Relaxed structures from a DFT study of interstitial Ru in GeTe (R3m)

They can include metastable forms and reference structures, such as a clean host or a free molecule. Learned potentials proposed many of the starting structures, and made any amorphous part.

A periodic cell (Ge25RuTe25, charge -2), relaxed in r2SCAN+rVV10:
51
Lattice="0 0 -10.8076 10.4285 6.0209 -3.6025 0 -12.0418 -3.6025" pbc="T T T"
Te 10.423 -3.597 -16.565
Ge 4.325 -4.737 -14.377
Ge 8.045 -4.672 -14.444
Ge 6.263 -1.548 -14.443
Ru 6.095 -3.699 -12.996
Te 8.319 4.786 -12.959
Te 4.152 -9.616 -12.95
Te 2.087 -6.029 -12.861
Te 10.364 -6.022 -12.935
Te 8.479 -2.345 -12.922
Te 6.233 1.125 -12.937
Te 10.382 1.183 -12.866
Te 6.241 -6.315 -12.768
Te 3.905 -2.285 -12.75
Ge 0.178 -7.136 -11.009
Ge 8.385 0.03 -10.98
Ge 6.201 3.441 -10.967
Ge 4.184 -7.241 -10.942
Ge 2.095 -3.614 -10.942
Ge 4.124 -0.051 -10.851
Ge 6.279 -3.611 -10.649
Te 4.153 -4.836 -9.368
Te 2.06 -8.471 -9.268
Te 8.399 -4.847 -9.295
Te 2.041 -1.206 -9.316
Te 6.265 -1.156 -9.294
Te 8.373 2.386 -9.299
Ge 0.059 -9.638 -7.37
Ge 6.275 -6.118 -7.382
Ge 4.114 -2.369 -7.373
Ge 8.358 -2.424 -7.361
Ge 4.135 -9.621 -7.252
Ge 2.087 -6.043 -7.278
Ge 10.363 -6.039 -7.289
Ge 0.016 -2.466 -7.251
Ge 6.225 1.127 -7.291
Ge 10.371 1.145 -7.285
Ge 8.286 4.773 -7.258
Ge 2.017 1.147 -7.214
Te 6.292 -3.612 -5.941
Te 0.043 -7.215 -5.801
Te 8.366 -0.035 -5.758
Te 2.09 -10.814 -5.696
Te 4.209 -7.231 -5.746
Te 2.118 -3.597 -5.743
Te 4.147 -0.027 -5.745
Te 6.242 3.556 -5.726
Ge 1.922 -1.197 -3.762
Ge 2.021 -8.47 -3.685
Ge 8.271 2.347 -3.615
Te 0.009 -2.45 -2.145

A periodic cell (Ge25RuTe25, charge -2), relaxed in r2SCAN+rVV10:
51
Lattice="0 0 -10.8076 10.4285 6.0209 -3.6025 0 -12.0418 -3.6025" pbc="T T T"
Te 8.371 -7.198 -16.554
Te 10.42 -3.569 -16.56
Ge 6.235 -8.429 -14.491
Ge 8.339 -4.793 -14.466
Te 4.168 -9.585 -12.95
Te 2.09 -5.982 -12.979
Te 6.285 -5.975 -12.931
Te 4.155 -2.439 -12.867
Te 8.384 -2.363 -12.933
Te 6.356 1.286 -12.731
Ge 4.242 0.054 -11.07
Ge 2.008 -10.801 -10.967
Ge 0.003 -7.213 -10.876
Ge 4.179 -7.216 -10.936
Ge 6.245 -3.626 -10.897
Ge 10.375 -3.599 -10.917
Ge 2.092 -3.547 -10.913
Ge 8.322 0.013 -10.899
Te 2.127 -8.414 -9.374
Te 6.269 -8.399 -9.369
Te 4.195 -4.819 -9.361
Te 8.364 -4.806 -9.371
Te 6.285 -1.199 -9.352
Te 0.027 -12.003 -9.336
Te 0.024 -4.778 -9.349
Te 2.071 -1.195 -9.304
Te 8.374 2.446 -9.331
Ge 4.155 -2.466 -7.371
Ge 0.053 -2.361 -7.377
Ge 6.295 1.246 -7.396
Ge 2.097 -6.006 -7.263
Ge 6.251 -5.998 -7.274
Ge 8.342 -2.383 -7.336
Ge 10.392 1.248 -7.33
Ge 8.348 4.789 -7.319
Te 4.142 -0.002 -6.004
Te 6.277 -3.55 -5.768
Te 8.357 0.028 -5.775
Te 2.038 -10.81 -5.677
Te 0.042 -7.194 -5.729
Te 4.216 -7.181 -5.722
Te 2.121 -3.579 -5.736
Te 10.351 3.584 -5.607
Ge 6.348 -1.11 -3.934
Ge 4.282 2.446 -3.919
Ge 8.445 2.481 -3.755
Ge 2.05 -8.413 -3.693
Ge 4.146 -4.847 -3.714
Ge 2.153 -1.159 -3.655
Ru 4.339 0.094 -3.389
Ge 0.038 -0.008 -0.102

A periodic cell (Ge25RuTe25, charge -2, atomic moments summing to 1.3 μB), relaxed in r2SCAN+rVV10:
51
Lattice="0 0 -10.8076 10.4285 6.0209 -3.6025 0 -12.0418 -3.6025" pbc="T T T"
Te 8.307 -7.242 -16.542
Te 10.408 -3.596 -16.535
Ge 8.129 -4.66 -14.53
Ru 6.167 -3.673 -13.114
Te 4.154 -9.629 -12.934
Te 2.116 -6.013 -12.866
Te 10.357 -6.018 -12.928
Te 8.511 -2.325 -12.893
Te 6.234 1.121 -12.931
Te 10.39 1.176 -12.845
Te 6.172 -6.297 -12.718
Te 3.9 -2.36 -12.714
Ge 0.162 -7.149 -11.023
Ge 8.38 0.02 -10.965
Ge 4.15 -7.253 -10.93
Ge 2.069 -3.639 -10.924
Ge 6.194 3.477 -10.946
Ge 8.261 -7.264 -10.846
Ge 4.112 -0.071 -10.847
Ge 6.281 -3.611 -10.728
Te 4.128 -4.854 -9.341
Te 8.398 -4.839 -9.292
Te 2.046 -1.212 -9.294
Te 6.275 -1.164 -9.291
Te 8.378 2.386 -9.286
Te 2.056 -8.47 -9.242
Ge 0.048 -9.631 -7.36
Ge 6.259 -6.102 -7.374
Ge 4.113 -2.389 -7.373
Ge 8.381 -2.404 -7.417
Ge 4.135 -9.635 -7.253
Ge 2.084 -6.039 -7.327
Ge 10.36 -6.034 -7.291
Ge 0 -2.458 -7.254
Ge 6.227 1.128 -7.293
Ge 10.378 1.14 -7.284
Ge 2.009 1.145 -7.216
Te 6.296 -3.605 -5.92
Te 0.031 -7.221 -5.754
Te 2.091 -10.813 -5.679
Te 4.204 -7.231 -5.733
Te 2.111 -3.603 -5.73
Te 4.152 -0.04 -5.735
Te 8.359 -0.047 -5.729
Te 6.236 3.563 -5.694
Ge 2.018 -8.462 -3.683
Ge 4.334 -4.743 -3.7
Ge 6.298 -1.489 -3.722
Ge 1.948 -1.21 -3.74
Ge 8.265 2.347 -3.615
Te 0.006 -2.444 -2.128

A periodic cell (Ge25RuTe25, charge -1, atomic moments summing to 0.8 μB), relaxed in r2SCAN+rVV10:
51
Lattice="0 0 -10.8076 10.4285 6.0209 -3.6025 0 -12.0418 -3.6025" pbc="T T T"
Te 10.425 -3.606 -16.562
Ge 8.103 -4.687 -14.46
Ge 6.269 -1.493 -14.457
Ge 4.301 -4.763 -14.429
Ru 6.123 -3.687 -13.028
Te 8.32 4.792 -12.952
Te 4.148 -9.628 -12.942
Te 2.087 -6.031 -12.871
Te 10.365 -6.031 -12.935
Te 8.481 -2.344 -12.93
Te 6.228 1.134 -12.934
Te 10.394 1.182 -12.879
Te 6.206 -6.301 -12.758
Te 3.906 -2.323 -12.743
Ge 0.151 -7.154 -11.022
Ge 8.374 0.032 -10.97
Ge 6.197 3.446 -10.952
Ge 4.173 -7.242 -10.917
Ge 2.088 -3.628 -10.913
Ge 8.281 -7.257 -10.843
Ge 4.125 -0.057 -10.841
Ge 6.286 -3.608 -10.665
Te 4.17 -4.83 -9.371
Te 2.067 -8.467 -9.281
Te 8.4 -4.84 -9.309
Te 2.048 -1.211 -9.315
Te 6.272 -1.161 -9.307
Te 8.377 2.378 -9.318
Ge 0.054 -9.645 -7.367
Ge 6.272 -6.113 -7.364
Ge 4.113 -2.371 -7.365
Ge 4.136 -9.631 -7.26
Ge 2.077 -6.045 -7.272
Ge 0.005 -2.462 -7.264
Ge 8.366 -2.413 -7.344
Ge 6.215 1.148 -7.283
Ge 10.376 1.154 -7.284
Ge 2.023 1.145 -7.209
Te 6.281 -3.611 -5.925
Te 0.034 -7.22 -5.799
Te 4.211 -7.229 -5.752
Te 2.118 -3.598 -5.751
Te 8.359 -0.027 -5.758
Te 2.083 -10.808 -5.712
Te 4.154 -0.03 -5.742
Te 6.24 3.564 -5.714
Ge 2.027 -8.471 -3.68
Ge 1.926 -1.196 -3.745
Ge 10.372 5.987 -3.678
Ge 8.274 2.355 -3.608
Te 0.001 -2.447 -2.137

A periodic cell (Ge50RuTe50, charge +2), relaxed in r2SCAN+rVV10:
101
Lattice="10.4285 -6.0209 -7.205 0 12.0418 -7.205 10.4285 6.0209 7.205" pbc="T T T"
Ge 12.519 7.162 -10.876
Ge 10.471 3.527 -10.827
Ge 8.367 7.256 -10.783
Te 16.526 9.601 -9.578
Te 10.429 -1.155 -9.43
Te 8.346 2.473 -9.375
Te 12.562 2.452 -9.361
Te 6.257 6.095 -9.382
Te 10.459 6.093 -9.358
Te 14.603 6.07 -9.421
Te 4.187 9.729 -9.385
Te 12.52 9.72 -9.416
Te 8.374 9.747 -9.347
Ru 18.518 10.676 -8.271
Ge 10.414 1.137 -7.312
Ge 8.368 4.738 -7.276
Ge 12.535 4.762 -7.271
Ge 6.259 8.353 -7.272
Ge 10.467 8.387 -7.266
Ge 14.595 8.376 -7.346
Ge 16.811 11.858 -6.918
Te 10.463 -3.494 -5.762
Te 8.352 0.03 -5.817
Te 12.528 0.096 -5.819
Te 6.276 3.669 -5.799
Te 10.446 3.665 -5.799
Te 14.641 3.674 -5.788
Te 4.163 7.285 -5.81
Te 8.366 7.321 -5.773
Te 12.533 7.287 -5.8
Te 16.678 7.317 -5.839
Te 2.142 10.889 -5.751
Te 6.259 10.885 -5.828
Te 10.46 10.933 -5.804
Te 14.602 10.878 -5.777
Te 18.946 11.008 -5.511
Ge 14.508 -1.173 -3.788
Ge 10.438 -1.233 -3.653
Ge 16.669 2.305 -3.682
Ge 4.202 2.366 -3.706
Ge 8.381 2.36 -3.692
Ge 6.281 5.941 -3.714
Ge 10.453 5.939 -3.698
Ge 2.102 5.975 -3.677
Ge 14.625 5.97 -3.664
Ge 18.78 5.962 -3.693
Ge 8.356 9.517 -3.702
Ge 4.179 9.562 -3.682
Ge 12.533 9.566 -3.662
Ge 16.689 9.57 -3.669
Ge 6.262 13.126 -3.747
Ge 10.433 13.217 -3.672
Ge 14.614 13.207 -3.661
Ge 6.294 -1.215 -3.614
Ge 12.557 2.368 -3.647
Te 14.639 1.233 -2.183
Te 18.755 1.205 -2.171
Te 2.126 1.291 -2.213
Te 6.282 1.269 -2.228
Te 10.472 1.292 -2.178
Te 4.18 4.875 -2.236
Te 8.366 4.872 -2.227
Te 12.548 4.887 -2.192
Te 16.711 4.869 -2.204
Te 6.299 8.491 -2.206
Te 10.441 8.494 -2.202
Te 14.6 8.484 -2.177
Te 12.524 12.118 -2.202
Te 10.462 15.735 -2.214
Te 8.33 12.234 -2.143
Ge 4.181 -0.052 -0.064
Ge 8.353 -0.058 -0.078
Ge 12.499 -0.03 -0.104
Ge 10.439 3.548 -0.075
Ge 14.58 3.526 -0.112
Ge 18.832 3.526 -0.12
Ge 2.096 3.61 -0.062
Ge 16.712 7.115 -0.082
Ge 4.176 7.197 -0.095
Ge 8.358 7.18 -0.082
Ge 12.524 7.188 -0.091
Ge 6.27 10.75 -0.098
Ge 10.414 10.781 -0.096
Ge 14.616 10.782 -0.063
Ge 8.246 14.365 -0.142
Ge 12.53 14.424 -0.132
Ge 0.097 0.028 -0.001
Ge 6.261 3.578 -0.046
Te 16.728 2.374 1.314
Te 10.363 13.405 1.304
Te 8.345 2.439 1.386
Te 4.171 2.511 1.406
Te 12.524 2.48 1.404
Te 14.583 6.039 1.399
Te 6.262 6.098 1.395
Te 10.449 6.093 1.393
Te 8.348 9.695 1.397
Te 12.476 9.702 1.414
Ge 8.329 4.7 3.444
Ge 12.597 4.858 3.493
Ge 10.476 8.309 3.493

A periodic cell (Ge50RuTe50), relaxed in r2SCAN+rVV10:
101
Lattice="10.4285 -6.0209 -7.205 0 12.0418 -7.205 10.4285 6.0209 7.205" pbc="T T T"
Ge 10.431 3.511 -10.856
Ge 12.501 7.111 -10.867
Ge 8.341 7.176 -10.787
Te 16.489 9.571 -9.467
Te 10.404 -1.188 -9.372
Te 8.336 2.443 -9.362
Te 12.508 2.436 -9.356
Te 10.433 6.041 -9.354
Te 14.576 6.024 -9.39
Te 4.182 9.667 -9.394
Te 8.338 9.673 -9.383
Te 12.491 9.667 -9.395
Te 6.242 6.041 -9.348
Ru 18.763 10.43 -8.361
Ge 10.425 1.127 -7.267
Ge 14.574 8.357 -7.298
Ge 4.144 11.932 -7.266
Ge 8.34 11.917 -7.288
Ge 12.533 11.935 -7.269
Ge 8.342 -2.464 -7.171
Ge 12.476 -2.464 -7.203
Ge 8.342 4.711 -7.238
Ge 12.518 4.742 -7.228
Ge 6.236 8.332 -7.24
Ge 10.441 8.334 -7.243
Ge 16.782 11.886 -7.212
Ge 20.75 11.885 -7.213
Te 8.336 0.059 -5.773
Te 12.519 0.086 -5.759
Te 6.253 3.655 -5.755
Te 10.423 3.655 -5.757
Te 4.171 7.24 -5.764
Te 12.5 7.241 -5.763
Te 16.705 7.306 -5.848
Te 2.079 10.819 -5.768
Te 6.232 10.847 -5.806
Te 10.437 10.847 -5.809
Te 14.591 10.821 -5.771
Te 10.424 -3.499 -5.679
Te 14.633 3.661 -5.746
Te 8.336 7.277 -5.743
Te 18.76 10.989 -5.568
Ge 6.27 -1.312 -3.69
Ge 10.411 -1.307 -3.684
Ge 14.498 -1.201 -3.726
Ge 16.658 2.244 -3.655
Ge 4.135 9.541 -3.669
Ge 8.339 9.476 -3.67
Ge 12.546 9.545 -3.663
Ge 6.225 13.12 -3.686
Ge 10.454 13.126 -3.681
Ge 14.615 13.136 -3.658
Ge 4.178 2.351 -3.624
Ge 8.338 2.371 -3.591
Ge 12.501 2.356 -3.627
Ge 2.063 5.944 -3.625
Ge 6.24 5.942 -3.636
Ge 10.44 5.942 -3.634
Ge 14.618 5.945 -3.622
Ge 18.768 5.926 -3.649
Ge 16.678 9.535 -3.648
Te 2.095 1.252 -2.151
Te 14.574 1.255 -2.155
Te 16.695 4.835 -2.166
Te 8.335 4.88 -2.15
Te 6.257 8.474 -2.168
Te 10.414 8.475 -2.168
Te 12.525 12.047 -2.184
Te 10.612 15.59 -2.249
Te 18.766 1.145 -2.132
Te 6.24 1.285 -2.134
Te 10.433 1.286 -2.134
Te 4.145 4.891 -2.142
Te 12.526 4.891 -2.139
Te 14.592 8.457 -2.149
Te 8.33 12.151 -2.146
Ge 8.331 14.24 -0.174
Ge 6.241 3.496 -0.064
Ge 10.441 3.495 -0.06
Ge 16.684 7.148 -0.062
Ge 4.186 7.161 -0.06
Ge 12.501 7.163 -0.058
Ge 6.267 10.724 -0.062
Ge 10.413 10.726 -0.061
Ge 12.527 14.38 -0.099
Ge 14.631 3.554 0.004
Ge 8.346 7.138 -0.02
Ge 14.598 10.763 -0.021
Te 8.335 2.368 1.395
Te 12.525 2.449 1.438
Te 4.147 2.452 1.436
Te 6.241 6.06 1.444
Te 10.437 6.058 1.442
Te 14.585 6.105 1.447
Te 8.338 9.668 1.445
Te 10.388 13.331 1.351
Te 16.675 2.521 1.526
Te 12.471 9.686 1.463
Ge 8.331 4.57 3.497
Ge 12.607 4.813 3.483
Ge 10.451 8.262 3.547

A periodic cell (Ge50RuTe50, charge -2), relaxed in r2SCAN+rVV10:
101
Lattice="10.4285 -6.0209 -7.205 0 12.0418 -7.205 10.4285 6.0209 7.205" pbc="T T T"
Ge 10.506 3.54 -10.887
Ge 8.37 7.168 -10.888
Ge 12.563 7.186 -10.879
Te 10.474 -1.136 -9.375
Te 8.384 2.518 -9.386
Te 12.577 2.469 -9.4
Te 6.28 6.094 -9.403
Te 10.467 6.093 -9.405
Te 14.613 6.082 -9.399
Te 4.186 9.691 -9.412
Te 8.368 9.689 -9.417
Te 16.704 9.688 -9.353
Te 12.505 9.676 -9.347
Ge 12.499 4.755 -7.364
Ge 10.497 1.129 -7.259
Ge 8.36 4.756 -7.284
Ge 14.654 8.339 -7.259
Ge 6.282 8.398 -7.282
Ge 10.496 8.406 -7.316
Ge 16.719 11.965 -7.283
Te 10.459 -3.539 -5.793
Te 8.375 0.047 -5.81
Te 6.28 3.652 -5.81
Te 10.445 3.677 -5.812
Te 16.701 7.245 -5.764
Te 4.186 7.318 -5.795
Te 8.376 7.319 -5.809
Te 12.529 7.305 -5.786
Te 2.083 10.919 -5.812
Te 6.275 10.928 -5.806
Te 10.48 10.926 -5.832
Te 14.637 10.903 -5.801
Te 18.784 10.894 -5.799
Te 12.568 0.086 -5.735
Te 14.417 3.83 -5.602
Ge 6.298 5.926 -3.789
Ge 4.216 9.583 -3.774
Ge 8.406 9.59 -3.818
Ge 6.284 -1.286 -3.685
Ge 10.498 -1.224 -3.669
Ge 12.556 2.342 -3.7
Ge 4.199 2.388 -3.67
Ge 8.373 2.377 -3.66
Ge 2.136 5.954 -3.665
Ge 10.45 5.955 -3.678
Ge 16.71 9.545 -3.703
Ge 12.511 9.578 -3.694
Ge 6.289 13.173 -3.668
Ge 10.434 13.221 -3.681
Ge 14.637 13.191 -3.672
Ge 14.638 -1.246 -3.643
Ge 14.616 6.018 -3.621
Ge 18.812 5.995 -3.63
Ge 16.697 2.429 -3.524
Te 6.329 8.495 -2.414
Te 6.273 1.242 -2.216
Te 14.575 1.243 -2.178
Te 18.828 1.236 -2.184
Te 2.129 1.269 -2.175
Te 4.237 4.867 -2.207
Te 8.339 4.87 -2.219
Te 12.507 4.889 -2.163
Te 10.432 8.5 -2.224
Te 14.601 8.571 -2.168
Te 8.381 12.104 -2.216
Te 12.509 12.118 -2.194
Te 10.4 1.261 -2.146
Te 16.704 4.928 -2.139
Te 10.482 15.696 -2.14
Ge 6.287 3.464 -0.183
Ge 10.526 10.781 -0.169
Ge 4.175 -0.054 -0.093
Ge 8.418 -0.044 -0.118
Ge 12.581 -0.027 -0.088
Ge 2.119 3.58 -0.063
Ge 10.448 3.577 -0.065
Ge 14.622 3.576 -0.06
Ge 18.809 3.569 -0.057
Ge 12.492 7.145 -0.059
Ge 16.713 7.14 -0.095
Ge 6.29 10.544 -0.068
Ge 14.642 10.782 -0.083
Ge 8.342 14.352 -0.051
Ge 12.509 14.419 -0.085
Ge 4.352 7.233 0.04
Ge 8.177 7.278 0.02
Ru 6.152 8.387 1.345
Te 8.358 2.444 1.382
Te 4.196 2.452 1.376
Te 12.533 2.482 1.401
Te 16.707 2.472 1.418
Te 10.395 6.108 1.445
Te 14.608 6.072 1.39
Te 12.537 9.7 1.392
Te 10.451 13.314 1.427
Te 6.294 5.771 1.52
Te 8.489 9.791 1.487
Ge 12.503 4.782 3.545
Ge 10.452 8.354 3.512
Ge 8.359 4.773 3.562
Ge 10.427 5.983 7.127

A periodic cell (Ge50RuTe50, charge -1, atomic moments summing to 0.8 μB), relaxed in r2SCAN+rVV10:
101
Lattice="10.4285 -6.0209 -7.205 0 12.0418 -7.205 10.4285 6.0209 7.205" pbc="T T T"
Ge 10.437 3.507 -10.866
Ge 12.503 7.123 -10.855
Ge 8.345 7.184 -10.781
Te 16.491 9.56 -9.456
Te 10.424 -1.17 -9.366
Te 8.343 2.435 -9.361
Te 14.585 6.027 -9.381
Te 4.191 9.664 -9.389
Te 8.344 9.683 -9.376
Te 12.495 9.667 -9.393
Te 12.515 2.432 -9.35
Te 6.242 6.047 -9.342
Te 10.437 6.048 -9.344
Ru 18.742 10.458 -8.324
Ge 14.588 8.356 -7.256
Ge 4.158 11.942 -7.253
Ge 8.35 11.943 -7.265
Ge 12.541 11.938 -7.258
Ge 8.346 -2.437 -7.178
Ge 10.435 1.143 -7.248
Ge 8.346 4.742 -7.23
Ge 12.514 4.747 -7.22
Ge 6.258 8.33 -7.237
Ge 10.439 8.332 -7.242
Ge 16.808 11.876 -7.23
Ge 20.751 11.893 -7.209
Te 8.339 0.072 -5.763
Te 12.531 0.088 -5.759
Te 10.423 3.657 -5.752
Te 16.68 7.289 -5.783
Te 2.086 10.828 -5.763
Te 6.246 10.847 -5.796
Te 10.438 10.847 -5.792
Te 14.604 10.822 -5.775
Te 10.425 -3.493 -5.689
Te 6.26 3.656 -5.746
Te 14.613 3.663 -5.745
Te 4.192 7.237 -5.749
Te 12.49 7.238 -5.746
Te 8.342 7.264 -5.744
Te 18.775 10.988 -5.539
Ge 6.272 -1.307 -3.691
Ge 10.422 -1.298 -3.682
Ge 14.517 -1.208 -3.713
Ge 16.665 2.291 -3.66
Ge 16.682 9.534 -3.656
Ge 4.14 9.553 -3.659
Ge 12.548 9.557 -3.656
Ge 6.236 13.121 -3.687
Ge 10.453 13.142 -3.671
Ge 14.618 13.149 -3.65
Ge 4.181 2.362 -3.614
Ge 8.344 2.375 -3.582
Ge 12.512 2.361 -3.614
Ge 18.776 5.928 -3.644
Ge 2.062 5.962 -3.645
Ge 6.253 5.962 -3.613
Ge 10.444 5.962 -3.62
Ge 14.636 5.959 -3.639
Ge 8.347 9.54 -3.646
Te 18.772 1.219 -2.16
Te 16.693 4.846 -2.159
Te 6.259 8.484 -2.153
Te 10.426 8.486 -2.154
Te 8.335 12.104 -2.161
Te 12.523 12.055 -2.171
Te 10.608 15.604 -2.228
Te 2.097 1.261 -2.14
Te 6.242 1.289 -2.118
Te 10.44 1.281 -2.122
Te 14.588 1.26 -2.143
Te 4.155 4.896 -2.139
Te 8.341 4.88 -2.128
Te 12.529 4.891 -2.137
Te 14.6 8.457 -2.145
Ge 8.334 14.271 -0.167
Ge 6.247 3.51 -0.058
Ge 10.448 3.51 -0.052
Ge 4.193 7.171 -0.06
Ge 12.505 7.168 -0.061
Ge 12.529 14.373 -0.05
Ge 2.057 3.567 -0.004
Ge 14.64 3.556 0.007
Ge 8.346 7.143 -0.01
Ge 16.684 7.166 -0.041
Ge 6.26 10.751 -0.031
Ge 10.431 10.751 -0.03
Ge 14.61 10.764 -0.014
Te 4.149 2.449 1.438
Te 8.341 2.392 1.408
Te 12.534 2.442 1.442
Te 6.237 6.068 1.445
Te 10.45 6.065 1.446
Te 8.342 9.678 1.445
Te 10.427 13.312 1.42
Te 16.691 2.525 1.523
Te 14.585 6.105 1.453
Te 12.49 9.682 1.46
Ge 8.339 4.635 3.546
Ge 12.601 4.809 3.502
Ge 10.459 8.313 3.544

A periodic cell (Ge50RuTe50, charge +1, atomic moments summing to 0.8 μB), relaxed in r2SCAN+rVV10:
101
Lattice="10.4285 -6.0209 -7.205 0 12.0418 -7.205 10.4285 6.0209 7.205" pbc="T T T"
Ge 10.432 3.531 -10.836
Ge 12.503 7.141 -10.847
Ge 8.34 7.196 -10.764
Te 16.509 9.579 -9.481
Te 10.411 -1.171 -9.384
Te 14.581 6.042 -9.38
Te 4.177 9.687 -9.376
Te 12.493 9.686 -9.386
Te 12.514 2.441 -9.347
Te 8.336 2.454 -9.35
Te 6.234 6.061 -9.34
Te 10.433 6.063 -9.339
Te 8.341 9.701 -9.338
Ru 18.71 10.533 -8.332
Ge 10.414 1.132 -7.262
Ge 14.574 8.379 -7.302
Ge 8.342 11.948 -7.277
Ge 4.162 11.961 -7.252
Ge 12.52 11.971 -7.257
Ge 8.344 4.739 -7.23
Ge 12.517 4.756 -7.229
Ge 6.237 8.341 -7.234
Ge 10.447 8.349 -7.234
Ge 16.743 11.942 -7.109
Ge 20.821 11.963 -7.133
Te 8.337 0.046 -5.774
Te 12.518 0.071 -5.776
Te 6.254 3.664 -5.755
Te 10.424 3.657 -5.759
Te 14.624 3.661 -5.753
Te 4.159 7.258 -5.768
Te 12.513 7.254 -5.764
Te 16.697 7.322 -5.839
Te 14.585 10.849 -5.751
Te 6.242 10.861 -5.802
Te 10.437 10.87 -5.798
Te 10.421 -3.528 -5.724
Te 8.337 7.299 -5.735
Te 2.099 10.845 -5.742
Te 18.777 11.002 -5.518
Ge 14.502 -1.186 -3.733
Ge 16.656 2.285 -3.657
Ge 18.77 5.942 -3.653
Ge 8.345 9.502 -3.656
Ge 4.139 9.553 -3.65
Ge 6.241 13.123 -3.689
Ge 10.44 13.154 -3.671
Ge 6.275 -1.265 -3.631
Ge 10.41 -1.269 -3.643
Ge 4.172 2.359 -3.635
Ge 8.343 2.365 -3.629
Ge 12.516 2.358 -3.621
Ge 6.253 5.947 -3.642
Ge 10.433 5.941 -3.644
Ge 2.081 5.963 -3.63
Ge 14.609 5.958 -3.625
Ge 12.54 9.557 -3.647
Ge 16.673 9.552 -3.629
Ge 14.607 13.171 -3.639
Te 2.094 1.253 -2.157
Te 6.246 1.274 -2.159
Te 10.429 1.271 -2.154
Te 16.69 4.85 -2.173
Te 4.155 4.877 -2.158
Te 8.339 4.865 -2.162
Te 12.524 4.879 -2.151
Te 6.262 8.48 -2.166
Te 10.42 8.478 -2.164
Te 12.518 12.07 -2.175
Te 10.566 15.628 -2.228
Te 14.594 1.245 -2.148
Te 18.763 1.185 -2.143
Te 14.586 8.46 -2.14
Te 8.333 12.181 -2.12
Ge 4.173 7.177 -0.064
Ge 12.514 7.176 -0.054
Ge 6.269 10.735 -0.054
Ge 10.413 10.745 -0.059
Ge 8.313 14.305 -0.143
Ge 12.525 14.404 -0.104
Ge 6.249 3.525 -0.033
Ge 10.439 3.522 -0.036
Ge 2.07 3.563 -0.026
Ge 14.616 3.555 -0.02
Ge 18.774 3.556 -0.025
Ge 8.347 7.15 -0.03
Ge 16.693 7.153 -0.048
Ge 14.596 10.782 -0.019
Te 8.336 2.394 1.414
Te 4.15 2.462 1.437
Te 12.525 2.465 1.443
Te 6.241 6.066 1.434
Te 10.441 6.062 1.44
Te 14.586 6.083 1.44
Te 8.342 9.675 1.436
Te 10.378 13.361 1.352
Te 16.688 2.487 1.483
Te 12.473 9.69 1.454
Ge 8.327 4.643 3.495
Ge 12.593 4.827 3.497
Ge 10.461 8.302 3.549

A periodic cell (Ge50RuTe50, charge +2), relaxed in r2SCAN+rVV10:
101
Lattice="10.4285 -6.0209 -7.205 0 12.0418 -7.205 10.4285 6.0209 7.205" pbc="T T T"
Ge 12.519 7.232 -10.871
Ge 10.495 3.599 -10.801
Ge 8.361 7.263 -10.846
Te 16.486 9.554 -9.57
Te 10.444 -1.209 -9.43
Te 8.357 2.42 -9.375
Te 12.573 2.399 -9.373
Te 6.262 6.032 -9.396
Te 10.46 6.041 -9.375
Te 14.613 6.009 -9.432
Te 4.192 9.652 -9.432
Te 8.364 9.672 -9.376
Te 12.508 9.658 -9.435
Ru 18.495 10.608 -8.289
Ge 10.414 1.227 -7.286
Ge 12.536 4.837 -7.267
Ge 6.262 8.433 -7.271
Ge 14.588 8.405 -7.348
Ge 10.463 8.456 -7.26
Ge 8.37 4.82 -7.246
Ge 16.788 11.847 -6.979
Te 10.455 -3.528 -5.755
Te 8.351 -0.004 -5.825
Te 12.518 0.041 -5.826
Te 6.275 3.625 -5.816
Te 10.456 3.627 -5.799
Te 14.639 3.622 -5.8
Te 4.168 7.239 -5.817
Te 12.527 7.226 -5.8
Te 16.67 7.228 -5.839
Te 8.368 7.288 -5.768
Te 2.137 10.829 -5.77
Te 6.275 10.84 -5.83
Te 14.605 10.786 -5.804
Te 10.467 10.878 -5.813
Te 18.946 10.892 -5.554
Ge 14.503 -1.109 -3.776
Ge 6.271 13.172 -3.753
Ge 6.299 -1.182 -3.652
Ge 10.413 -1.193 -3.661
Ge 4.206 2.429 -3.692
Ge 8.374 2.433 -3.681
Ge 16.679 2.383 -3.665
Ge 2.119 6.027 -3.66
Ge 6.28 6.012 -3.693
Ge 10.451 6.02 -3.67
Ge 18.78 6.025 -3.662
Ge 4.179 9.625 -3.681
Ge 8.356 9.557 -3.681
Ge 14.614 13.248 -3.673
Ge 10.411 13.272 -3.665
Ge 12.548 2.407 -3.638
Ge 14.607 6.027 -3.639
Ge 12.521 9.645 -3.639
Ge 16.683 9.636 -3.641
Te 2.144 1.242 -2.219
Te 6.287 1.22 -2.224
Te 10.464 1.242 -2.187
Te 14.653 1.181 -2.186
Te 18.783 1.163 -2.192
Te 4.197 4.829 -2.224
Te 8.363 4.827 -2.222
Te 12.546 4.828 -2.188
Te 16.706 4.815 -2.206
Te 6.3 8.427 -2.219
Te 10.443 8.439 -2.202
Te 14.604 8.438 -2.184
Te 12.522 12.061 -2.208
Te 8.334 12.183 -2.153
Te 10.458 15.691 -2.215
Ge 4.179 -0.001 -0.062
Ge 8.36 -0.004 -0.087
Ge 12.509 0.029 -0.095
Ge 2.092 3.646 -0.056
Ge 6.268 3.627 -0.055
Ge 10.434 3.608 -0.067
Ge 14.587 3.59 -0.103
Ge 18.829 3.604 -0.117
Ge 4.177 7.242 -0.077
Ge 8.349 7.242 -0.064
Ge 12.519 7.224 -0.072
Ge 16.712 7.22 -0.071
Ge 6.265 10.8 -0.082
Ge 10.419 10.843 -0.084
Ge 14.603 10.86 -0.068
Ge 8.239 14.338 -0.112
Ge 12.528 14.497 -0.114
Ge 0.057 0.062 0.015
Te 16.742 2.312 1.317
Te 10.369 13.335 1.308
Te 4.185 2.428 1.383
Te 8.351 2.397 1.384
Te 12.528 2.421 1.387
Te 6.256 6.043 1.392
Te 10.454 6.043 1.385
Te 14.599 5.99 1.393
Te 8.362 9.644 1.395
Te 12.485 9.65 1.406
Ge 8.319 4.774 3.487
Ge 12.586 4.911 3.491
Ge 10.496 8.398 3.511
